Crystal record: Ba3O2S (I4/mmm)

The starting structure is that of BaO (Fm-3m), with 1/3 of the O replaced by S in one ordered arrangement.

Method
PBEsol: plane-wave DFT (VASP), gave the structure
HSE06@PBE: hybrid DFT (GPAW), at the PBEsol geometry
SevenNet-0: machine-learned potential, relaxed for itself
TASK: meta-GGA DFT (GPAW), at the PBEsol geometry

Computing times, on virtual CPUs of a shared server
Method | k-points | One run
PBEsol (VASP) | 6×6×6 | not given
TASK (GPAW) | 6×6×6 | 15 min on 2 CPUs
HSE06@PBE (GPAW) | 3×3×3 | 5.1 min on 2 CPUs
SevenNet-0 | n/a | under 1 s on 1 CPU
One run is the wall time to compute the 6-atom cell from scratch, at fixed geometry with those k-points, plus any analysis of its bands, orbitals and charges, which differs between methods.

A machine-learned potential finds that this structure, once disturbed, distorts and gains at least 44 meV per atom. The HSE06@PBE k-mesh misses a band edge, which was reached by a step of 0.15 eV along the PBEsol bands. The formation energy's elemental references include the S8 molecule.

Structure
The crystal is tetragonal (I4/mmm). Its primitive cell in POSCAR format:
Ba3O2S
1.0
0 -4.1962 0
-4.1962 0 0
2.0981 -2.0981 -8.6875
O S Ba
2 1 3
Direct
0.8271 0.1729 0.3458
0.1729 0.8271 0.6542
0.5 0.5 0
0.6774 0.3226 0.6452
0 0 0
0.3226 0.6774 0.3548

Properties
Band gap (eV): PBEsol gives 1.72, HSE06@PBE gives 3.12, TASK gives 3.00
Formation energy (eV/atom): PBEsol gives −2.252, SevenNet-0 gives −2.294
Volume per atom (Å³): PBEsol gives 25.50, SevenNet-0 gives 26.54
Harmonic-mean electron mass (m_e): PBEsol gives 0.415
Highest TO phonon at Γ (cm⁻¹): PBEsol gives 283, SevenNet-0 gives 272

In PBEsol the valence edge is mainly O p; the conduction edge is mainly Ba d.

Stability
At 0 K, PBEsol finds it unstable, with imaginary vibration at the zone centre (down to 109i cm⁻¹).